Relaxed structures: PbCdSTe

The amount of As in PbCdSTe was varied, by putting it in place of one Te atom in cells of 52, 28 and 16 atoms. In each cell the atoms and the lattice relaxed.

PbCdSTe (R3m), relaxed in r2SCAN (our DFT code):
{"group": "R3m", "cell": {"a": 4.243, "c": 20.906}, "sites": [["Cd", "3a", 0, 0, 0.5106], ["Pb", "3a", 0, 0, 0.9931], ["S", "3a", 0, 0, 0.24], ["Te", "3a", 0, 0, 0.7563]]}

PbCdSTe (R3m), relaxed in WC (GPAW):
{"group": "R3m", "cell": {"a": 4.192, "c": 20.546}, "sites": [["Cd", "3a", 0, 0, 0.4897], ["Pb", "3a", 0, 0, 0.0076], ["S", "3a", 0, 0, 0.7597], ["Te", "3a", 0, 0, 0.243]]}

As substituting for Te in PbCdSTe (R3m), 7.69% As, relaxed in r2SCAN (our DFT code):
{"group": "R3", "cell": {"a": 15.225, "c": 20.943}, "sites": [["As", "3a", 0, 0, 0.1675], ["Cd", "3a", 0, 0, 0.4112], ["Cd", "9b", 0.027, 0.4384, 0.0758], ["Cd", "9b", 0.0516, 0.8717, 0.7442], ["Cd", "9b", 0.1032, 0.742, 0.0769], ["Cd", "9b", 0.1702, 0.0488, 0.0845], ["Pb", "3a", 0, 0, 0.9291], ["Pb", "9b", 0.0268, 0.4358, 0.597], ["Pb", "9b", 0.0479, 0.8806, 0.2531], ["Pb", "9b", 0.1028, 0.7441, 0.5974], ["Pb", "9b", 0.1808, 0.0519, 0.5971], ["S", "3a", 0, 0, 0.6843], ["S", "9b", 0.0244, 0.4345, 0.351], ["S", "9b", 0.0518, 0.8725, 0.0188], ["S", "9b", 0.1027, 0.7417, 0.351], ["S", "9b", 0.179, 0.0515, 0.3512], ["Te", "9b", 0.0245, 0.4346, 0.8343], ["Te", "9b", 0.0523, 0.8722, 0.5013], ["Te", "9b", 0.1016, 0.7436, 0.8344], ["Te", "9b", 0.1798, 0.0507, 0.8345]]}

As substituting for Te in PbCdSTe (R3m), 7.69% As, relaxed in PBEsol (our DFT code):
{"group": "R3", "cell": {"a": 15.057, "c": 20.564}, "sites": [["As", "3a", 0, 0, 0.834], ["Cd", "3a", 0, 0, 0.5875], ["Cd", "9b", 0.0276, 0.5909, 0.2555], ["Cd", "9b", 0.0489, 0.1702, 0.9141], ["Cd", "9b", 0.1045, 0.36, 0.2564], ["Cd", "9b", 0.1802, 0.1295, 0.2555], ["Pb", "3a", 0, 0, 0.0695], ["Pb", "9b", 0.0262, 0.5894, 0.735], ["Pb", "9b", 0.0514, 0.1806, 0.4018], ["Pb", "9b", 0.1028, 0.3603, 0.7356], ["Pb", "9b", 0.1682, 0.12, 0.7446], ["S", "3a", 0, 0, 0.3162], ["S", "9b", 0.0249, 0.5896, 0.9838], ["S", "9b", 0.0513, 0.1784, 0.6502], ["S", "9b", 0.1014, 0.3568, 0.9826], ["S", "9b", 0.1795, 0.1272, 0.9825], ["Te", "9b", 0.0242, 0.5898, 0.5001], ["Te", "9b", 0.051, 0.1797, 0.1668], ["Te", "9b", 0.1011, 0.3566, 0.5004], ["Te", "9b", 0.1797, 0.1277, 0.4994]]}

As substituting for Te in PbCdSTe (R3m), 14.3% As, relaxed in r2SCAN (our DFT code):
{"group": "R3", "cell": {"a": 11.153, "c": 20.819}, "sites": [["As", "3a", 0, 0, 0.8183], ["Cd", "3a", 0, 0, 0.0585], ["Cd", "9b", 0.0449, 0.2259, 0.7318], ["Cd", "9b", 0.1406, 0.7156, 0.0592], ["Pb", "3a", 0, 0, 0.5789], ["Pb", "9b", 0.0502, 0.2409, 0.2463], ["Pb", "9b", 0.1551, 0.7108, 0.5715], ["S", "3a", 0, 0, 0.3314], ["S", "9b", 0.0465, 0.2376, 0.9979], ["S", "9b", 0.146, 0.7155, 0.3336], ["Te", "9b", 0.0462, 0.236, 0.4818], ["Te", "9b", 0.1455, 0.7158, 0.8155]]}

As substituting for Te in PbCdSTe (R3m), 14.3% As, relaxed in PBEsol (our DFT code):
{"group": "R3", "cell": {"a": 11.037, "c": 20.412}, "sites": [["As", "3a", 0, 0, 0.6129], ["Cd", "3a", 0, 0, 0.3689], ["Cd", "9b", 0.0493, 0.8076, 0.0355], ["Cd", "9b", 0.152, 0.442, 0.3628], ["Pb", "3a", 0, 0, 0.8488], ["Pb", "9b", 0.0439, 0.8208, 0.5217], ["Pb", "9b", 0.143, 0.4259, 0.8485], ["S", "3a", 0, 0, 0.0978], ["S", "9b", 0.0453, 0.8086, 0.7634], ["S", "9b", 0.1407, 0.4295, 0.0973], ["Te", "9b", 0.0485, 0.8119, 0.2801], ["Te", "9b", 0.1442, 0.4305, 0.6145]]}

As substituting for Te in PbCdSTe (R3m), 25% As, relaxed in r2SCAN (our DFT code):
{"group": "R3m", "cell": {"a": 8.382, "c": 20.903}, "sites": [["As", "3a", 0, 0, 0.245], ["Cd", "3a", 0, 0, 0.4889], ["Cd", "9b", 0.1672, 0.3344, 0.8215], ["Pb", "3a", 0, 0, 0.0094], ["Pb", "9b", 0.0216, 0.5108, 0.9992], ["S", "3a", 0, 0, 0.764], ["S", "9b", 0.1667, 0.3334, 0.0967], ["Te", "9b", 0.1673, 0.3347, 0.5801]]}

As substituting for Te in PbCdSTe (R3m), 25% As, relaxed in PBEsol (our DFT code):
{"group": "R3m", "cell": {"a": 8.295, "c": 20.414}, "sites": [["As", "3a", 0, 0, 0.7588], ["Cd", "3a", 0, 0, 0.5094], ["Cd", "9b", 0.0045, 0.5022, 0.5094], ["Pb", "3a", 0, 0, 0.9897], ["Pb", "9b", 0.1768, 0.3537, 0.3318], ["S", "3a", 0, 0, 0.2388], ["S", "9b", 0.0017, 0.5009, 0.2386], ["Te", "9b", 0.0016, 0.5008, 0.7547]]}

As substituting for Te in PbCdSTe (R3m), 25% As, relaxed in WC (GPAW):
{"group": "R3m", "cell": {"a": 8.294, "c": 20.374}, "sites": [["As", "3a", 0, 0, 0.2412], ["Cd", "3a", 0, 0, 0.4908], ["Cd", "9b", 0.1689, 0.3377, 0.8241], ["Pb", "3a", 0, 0, 0.0102], ["Pb", "9b", 0.0201, 0.5101, 0.0017], ["S", "3a", 0, 0, 0.7609], ["S", "9b", 0.1676, 0.3351, 0.0946], ["Te", "9b", 0.1674, 0.3348, 0.5786]]}
